Relaxed structures: CdPtF6

In CdPtF6, every F atom was replaced by H, Cl or Br. Each began in the structure of CdPtF6, and the atoms and the lattice relaxed within its symmetry.

CdPtF6 (R-3m), unstable to distortion according to a learned potential, relaxed in PBE+D3(BJ) (VASP):
{"group": "R-3m", "cell": {"a": 8.121, "c": 6.344}, "sites": [["Cd", "3b", 0, 0, 0.5], ["F", "18h", 0.1041, 0.2083, 0.2053], ["Pt", "3a", 0, 0, 0]]}
